Relaxed structures: Fe2Ni

Films of Fe2Ni with (110) faces were cut to different thicknesses. Each has the bulk's composition, and bare surfaces. Indices refer to the conventional cell of the ordered crystal (I4/mmm). On the cubic axes of the simpler crystal in which Fe and Ni aren't told apart, (110) is of the type {100}. The in-plane lattice was held at the bulk's, and all atoms relaxed.

Fe2Ni (I4/mmm), spin-polarized, relaxed in PBE (VASP):
{"group": "I4/mmm", "cell": {"a": 2.482, "c": 11.114}, "sites": [["Fe", "4e", 0, 0, 0.3372], ["Ni", "2a", 0, 0, 0]]}

The (110) surface of Fe2Ni (I4/mmm), 3.5 Å film, spin-polarized, relaxed in PBE (VASP):
6
Lattice="5.8276 0.0006 0 -1.0577 3.3473 0 0 0 14.7561" pbc="T T F"
Fe 1.73 0.547 6.54
Fe 3.04 2.801 6.54
Ni -0.529 1.674 6.564
Ni 0 0 8.192
Fe 3.568 1.127 8.216
Fe 1.202 2.22 8.216

The (110) surface of Fe2Ni (I4/mmm), 5.3 Å film, spin-polarized, relaxed in PBE (VASP):
9
Lattice="5.8276 0.0006 0 -1.0577 3.3473 0 0 0 16.5122" pbc="T T F"
Fe 1.735 0.548 6.517
Ni -0.529 1.674 6.539
Fe 3.035 2.8 6.517
Ni 0 0 8.256
Fe 3.575 1.13 8.256
Fe 1.195 2.218 8.256
Fe 1.735 0.548 9.995
Ni -0.529 1.674 9.973
Fe 3.035 2.8 9.995

The (110) surface of Fe2Ni (I4/mmm), 7.0 Å film, spin-polarized, relaxed in PBE (VASP):
12
Lattice="5.8276 0.0006 0 -1.0577 3.3473 0 0 0 18.2683" pbc="T T F"
Fe 1.742 0.551 6.521
Ni -0.529 1.674 6.549
Fe 3.028 2.797 6.521
Ni 0 0 8.249
Fe 3.569 1.128 8.249
Fe 1.201 2.22 8.249
Fe 1.73 0.546 10.019
Ni -0.529 1.674 10.019
Fe 3.04 2.801 10.019
Ni 0 0 11.719
Fe 3.556 1.124 11.748
Fe 1.213 2.224 11.748

The (110) surface of Fe2Ni (I4/mmm), 8.8 Å film, spin-polarized, relaxed in PBE (VASP):
15
Lattice="5.8276 0.0006 0 -1.0577 3.3473 0 0 0 20.0243" pbc="T T F"
Fe 1.733 0.548 6.515
Ni -0.529 1.674 6.541
Fe 3.036 2.8 6.515
Ni 0 0 8.247
Fe 3.568 1.127 8.244
Fe 1.202 2.221 8.244
Fe 1.724 0.545 10.012
Ni -0.529 1.674 10.012
Fe 3.046 2.803 10.012
Ni 0 0 11.777
Fe 3.568 1.127 11.78
Fe 1.202 2.221 11.78
Fe 1.733 0.548 13.51
Ni -0.529 1.674 13.483
Fe 3.036 2.8 13.51
